Relaxed structures: GaAlAsBi

In GaAlAsBi, one Ga atom in 7 was replaced by Zn, Cd or Pb. All runs used one cell of 28 atoms, in which the atoms and the lattice relaxed.

GaAlAsBi (R3m), relaxed in PBEsol (GPAW):
{"group": "R3m", "cell": {"a": 4.236, "c": 20.92}, "sites": [["Al", "3a", 0, 0, 0.8679], ["As", "3a", 0, 0, 0.5007], ["Bi", "3a", 0, 0, 0.9991], ["Ga", "3a", 0, 0, 0.3823]]}

Zn substituting for Ga in GaAlAsBi (R3m), 1 in 7, relaxed in PBEsol (GPAW):
{"group": "R3", "cell": {"a": 11.113, "c": 21.117}, "sites": [["Al", "3a", 0, 0, 0.0091], ["Al", "9b", 0.0472, 0.2378, 0.6782], ["Al", "9b", 0.1426, 0.7149, 0.0106], ["As", "3a", 0, 0, 0.6474], ["As", "9b", 0.0485, 0.2383, 0.3093], ["As", "9b", 0.1428, 0.7151, 0.6422], ["Bi", "3a", 0, 0, 0.1402], ["Bi", "9b", 0.0485, 0.2406, 0.8086], ["Bi", "9b", 0.1515, 0.7115, 0.1406], ["Ga", "9b", 0.054, 0.241, 0.1921], ["Ga", "9b", 0.1398, 0.7151, 0.5247], ["Zn", "3a", 0, 0, 0.5345]]}

Cd substituting for Ga in GaAlAsBi (R3m), 1 in 7, relaxed in PBEsol (GPAW):
{"group": "R3", "cell": {"a": 11.149, "c": 21.248}, "sites": [["Al", "3a", 0, 0, 0.563], ["Al", "9b", 0.0492, 0.8087, 0.2288], ["Al", "9b", 0.1408, 0.4262, 0.5587], ["As", "3a", 0, 0, 0.9145], ["As", "9b", 0.049, 0.8103, 0.5972], ["As", "9b", 0.1441, 0.4282, 0.9288], ["Bi", "3a", 0, 0, 0.4316], ["Bi", "9b", 0.0474, 0.8113, 0.0999], ["Bi", "9b", 0.1392, 0.4243, 0.4291], ["Cd", "3a", 0, 0, 0.0339], ["Ga", "9b", 0.0478, 0.8076, 0.7143], ["Ga", "9b", 0.147, 0.4274, 0.0455]]}

Pb substituting for Ga in GaAlAsBi (R3m), 1 in 7, relaxed in PBEsol (GPAW):
{"group": "R3", "cell": {"a": 11.278, "c": 21.187}, "sites": [["Al", "3a", 0, 0, 0.5609], ["Al", "9b", 0.0491, 0.8093, 0.2293], ["Al", "9b", 0.1416, 0.426, 0.5592], ["As", "3a", 0, 0, 0.9172], ["As", "9b", 0.0478, 0.8104, 0.5956], ["As", "9b", 0.1436, 0.428, 0.9269], ["Bi", "3a", 0, 0, 0.4295], ["Bi", "9b", 0.0545, 0.7924, 0.1003], ["Bi", "9b", 0.1407, 0.4285, 0.4295], ["Ga", "9b", 0.0456, 0.812, 0.7129], ["Ga", "9b", 0.1411, 0.4333, 0.0442], ["Pb", "3a", 0, 0, 0.0484]]}
